Relaxed structures: Ca5Y3S8

One point defect at a time was put into Ca5Y3S8: Ca vacancy (site 2 of 3); Y vacancy; N interstitial. The perfect cell has 32 atoms. Its lattice was held, and the atoms relaxed.

A neutral Ca vacancy (site 2 of 3) in Ca5Y3S8 (R-3m), 32-atom cell, relaxed in r2SCAN:
{"group": "R-3m", "cell": {"a": 7.916, "c": 39.079}, "sites": [["Ca", "3a", 0, 0, 0], ["Ca", "6c", 0, 0, 0.2499], ["Ca", "9d", 0, 0.5, 0.5], ["Ca", "9e", 0, 0.5, 0], ["S", "6c", 0, 0, 0.1241], ["S", "6c", 0, 0, 0.376], ["S", "18h", 0.0004, 0.5002, 0.8766], ["S", "18h", 0.0054, 0.5027, 0.6242], ["Y", "18h", 0.0056, 0.5028, 0.2487]]}

A neutral Ca vacancy (site 2 of 3) in Ca5Y3S8 (R-3m), 32-atom cell, relaxed in PBEsol:
{"group": "R-3m", "cell": {"a": 7.823, "c": 38.622}, "sites": [["Ca", "3b", 0, 0, 0.5], ["Ca", "6c", 0, 0, 0.2503], ["Ca", "9d", 0, 0.5, 0.5], ["Ca", "9e", 0, 0.5, 0], ["S", "6c", 0, 0, 0.1241], ["S", "6c", 0, 0, 0.3759], ["S", "18h", 0.0012, 0.5006, 0.6237], ["S", "18h", 0.005, 0.5025, 0.1242], ["Y", "18h", 0.0052, 0.5026, 0.7488]]}

A neutral Y vacancy in Ca5Y3S8 (R-3m), 32-atom cell, relaxed in r2SCAN:
{"group": "C2/m", "cell": {"a": 13.711, "b": 7.916, "c": 13.805, "beta": 109.33}, "sites": [["Ca", "2a", 0, 0, 0], ["Ca", "2d", 0, 0.5, 0.5], ["Ca", "4i", 0.2455, 0, 0.7452], ["Ca", "4i", 0.2493, 0, 0.2498], ["Ca", "8j", 0.0015, 0.2455, 0.7448], ["S", "4i", 0.1251, 0.5, 0.8777], ["S", "4i", 0.1274, 0.5, 0.3775], ["S", "4i", 0.1274, 0, 0.8774], ["S", "4i", 0.1299, 0, 0.3776], ["S", "8j", 0.1239, 0.2542, 0.1223], ["S", "8j", 0.1305, 0.2552, 0.6249], ["Y", "2b", 0, 0.5, 0], ["Y", "4e", 0.25, 0.25, 0], ["Y", "4f", 0.25, 0.25, 0.5]]}

A neutral Y vacancy in Ca5Y3S8 (R-3m), 32-atom cell, relaxed in PBEsol:
{"group": "C2/m", "cell": {"a": 13.55, "b": 7.823, "c": 13.643, "beta": 109.33}, "sites": [["Ca", "2a", 0, 0, 0], ["Ca", "2d", 0, 0.5, 0.5], ["Ca", "4i", 0.2457, 0, 0.7454], ["Ca", "4i", 0.2495, 0, 0.2503], ["Ca", "8j", 0.0013, 0.2459, 0.7452], ["S", "4i", 0.1251, 0.5, 0.8775], ["S", "4i", 0.1273, 0.5, 0.3773], ["S", "4i", 0.1274, 0, 0.8774], ["S", "4i", 0.1292, 0, 0.3781], ["S", "8j", 0.124, 0.2541, 0.1225], ["S", "8j", 0.1298, 0.2542, 0.6244], ["Y", "2b", 0, 0.5, 0], ["Y", "4e", 0.25, 0.25, 0], ["Y", "4f", 0.25, 0.25, 0.5]]}

A neutral N interstitial in Ca5Y3S8 (R-3m), 32-atom cell, relaxed in r2SCAN:
33
Lattice="-3.958 6.8554 0 3.958 6.8554 0 0 -4.5703 -13.0265" pbc="T T T"
S -0.062 -2.211 -11.427
S -2.005 1.156 -11.427
S -0.043 4.615 -11.438
S 1.916 1.175 -10.982
Ca -2.039 3.462 -9.779
Ca -0.083 0.022 -9.697
Ca 1.929 3.491 -9.684
Ca -0.031 6.884 -9.684
S -0.08 2.314 -8.06
S -2.054 5.733 -8.06
S -0.04 9.187 -8.062
S 1.937 5.758 -8.048
Y 1.921 1.178 -6.493
Ca -0.061 4.604 -6.471
Y 3.907 4.597 -6.481
Y 1.917 8.044 -6.481
S -0.082 0.022 -4.909
S -2.058 3.452 -4.943
S 1.939 3.467 -4.904
S -0.046 6.905 -4.904
Ca -0.043 2.295 -3.295
Ca -2.052 5.774 -3.295
Ca -0.076 9.166 -3.277
Ca 1.915 5.745 -2.982
S -0.313 4.459 -1.729
S 1.911 8.279 -1.707
S 0.15 11.33 -1.707
S -2.005 8.052 -1.586
N 1.835 5.699 -0.672
Y 1.919 3.709 -0.061
Y 0.154 6.767 -0.061
Ca 3.741 6.799 -0.042
Y 1.917 10.316 -0.021

A neutral N interstitial in Ca5Y3S8 (R-3m), 32-atom cell, relaxed in PBEsol:
33
Lattice="-3.9115 6.775 0 3.9115 6.775 0 0 -4.5166 -12.8741" pbc="T T T"
S -0.057 -2.189 -11.291
S -1.984 1.148 -11.291
S -0.049 4.557 -11.304
S 1.892 1.161 -10.877
Ca -2.016 3.421 -9.661
Ca -0.082 0.021 -9.589
Ca 1.905 3.449 -9.579
Ca -0.031 6.802 -9.579
S -0.076 2.286 -7.97
S -2.029 5.668 -7.97
S 1.914 5.69 -7.955
S -0.042 9.077 -7.972
Y 1.899 1.165 -6.416
Ca -0.061 4.55 -6.398
Y 3.863 4.543 -6.406
Y 1.895 7.952 -6.406
S -0.081 0.022 -4.851
S -2.032 3.412 -4.876
S 1.916 3.427 -4.846
S -0.045 6.823 -4.846
Ca -0.041 2.269 -3.249
Ca -2.026 5.707 -3.249
Ca -0.076 9.058 -3.235
Ca 1.892 5.678 -2.965
S -0.295 4.415 -1.703
S 1.889 8.173 -1.685
S 0.14 11.202 -1.685
S -1.981 7.958 -1.557
N 1.817 5.634 -0.669
Y 1.896 3.643 -0.052
Y 0.132 6.698 -0.052
Ca 3.706 6.725 -0.036
Y 1.895 10.196 -0.02

A neutral N interstitial in Ca5Y3S8 (R-3m), 32-atom cell, relaxed in r2SCAN+SOC:
33
Lattice="-3.9592 6.8575 0 3.9592 6.8575 0 0 -4.5717 -13.0262" pbc="T T T"
S -0.062 -2.211 -11.427
S -2.006 1.156 -11.427
S -0.043 4.616 -11.438
S 1.916 1.176 -10.981
Ca -2.04 3.463 -9.78
Ca -0.083 0.021 -9.697
Ca 1.929 3.492 -9.684
Ca -0.03 6.886 -9.684
S -0.081 2.315 -8.06
S -2.055 5.734 -8.06
S -0.04 9.19 -8.062
S 1.937 5.759 -8.047
Y 1.922 1.179 -6.493
Ca -0.061 4.606 -6.471
Y 3.908 4.599 -6.48
Y 1.917 8.047 -6.48
S -0.082 0.022 -4.909
S -2.058 3.453 -4.943
S 1.94 3.467 -4.904
S -0.046 6.907 -4.904
Ca -0.043 2.295 -3.295
Ca -2.053 5.776 -3.295
Ca -0.076 9.169 -3.277
Ca 1.916 5.747 -2.982
S -0.313 4.46 -1.729
S 1.911 8.282 -1.707
S 0.15 11.333 -1.707
S -2.006 8.055 -1.586
N 1.835 5.7 -0.672
Y 1.92 3.711 -0.061
Y 0.154 6.768 -0.061
Ca 3.741 6.801 -0.042
Y 1.917 10.32 -0.022
